Na3Ag2AuC6 (C2/m)

Na3Ag2AuC6 was built from NaAgC2 (P4/mmm) by replacing 33.3% of the Ag by Au in an ordered pattern.

How was it computed?
r2SCAN: meta-GGA DFT (our DFT code), gave the structure
HSE06: hybrid DFT (our DFT code), at the r2SCAN geometry
PBEsol: plane-wave DFT (our DFT code), relaxed for itself

Computing times, on virtual CPUs of a shared AMD EPYC server
Method | k-points | One run
r2SCAN (our DFT code) | 5×5×4 | 75 s on 1 CPU
PBEsol (our DFT code) | 5×5×4 | 44 s on 1 CPU
mBJ (VASP) | 5×5×4 | not given
HSE06 (our DFT code) | 3×3×2 | 61 s on 1 CPU
DSH+SOC (our DFT code) | 3×3×2 | 6.7 min on 2 CPUs
One run is the wall time to compute the 12-atom cell from scratch, at fixed geometry with those k-points, plus any analysis of its bands, orbitals and charges, which differs between methods. One run of DSH+SOC (our DFT code) leaves out the run for its permittivity.

The formation energy's elemental references include diamond-cubic C.

Where are the atoms?
The crystal is monoclinic (C2/m). Its primitive cell in extended XYZ format, in Å:
12
Lattice="3.7178 -3.7178 0 -3.7166 0.0012 -5.2757 3.7191 3.7191 -5.2784" pbc="T T T"
C 1.856 -1.862 -4.622
C 1.859 1.859 -4.658
C 1.867 1.867 -9.97
C 1.863 -1.855 -0.654
C 1.854 -1.863 -5.861
C 1.862 1.862 -5.897
Na 3.712 3.712 -5.289
Na 0.008 0.008 -5.266
Na 3.719 0.001 -5.277
Au 1.86 -1.858 -2.638
Ag 1.85 -1.868 -7.897
Ag 1.872 1.872 -7.933

What does the calculation predict?
Property | Method and value
Band gap (eV) | r2SCAN gives 1.23, HSE06 gives 1.89, PBEsol gives 0.89
Formation energy (eV/atom) | r2SCAN gives 0.250, PBEsol gives 0.425
Volume per atom (Å³) | r2SCAN gives 18.23, PBEsol gives 18.06
Mean static permittivity | r2SCAN gives 6.2, PBEsol gives 6.8

In r2SCAN the gap is indirect; the conduction edge is mainly C p and Ag p. The hybrid DSH+SOC in our DFT code disagrees on the band gap, giving 2.84 eV. Local-orbital vdW-DF2 in the program SIESTA disagrees on the formation energy, giving 0.049 eV/atom. M11-L in the program VASP has no result, as it failed a test of convergence.

What is known of its stability?
At 0 K, r2SCAN finds no imaginary vibration at the zone centre. In r2SCAN it is unstable against its elements.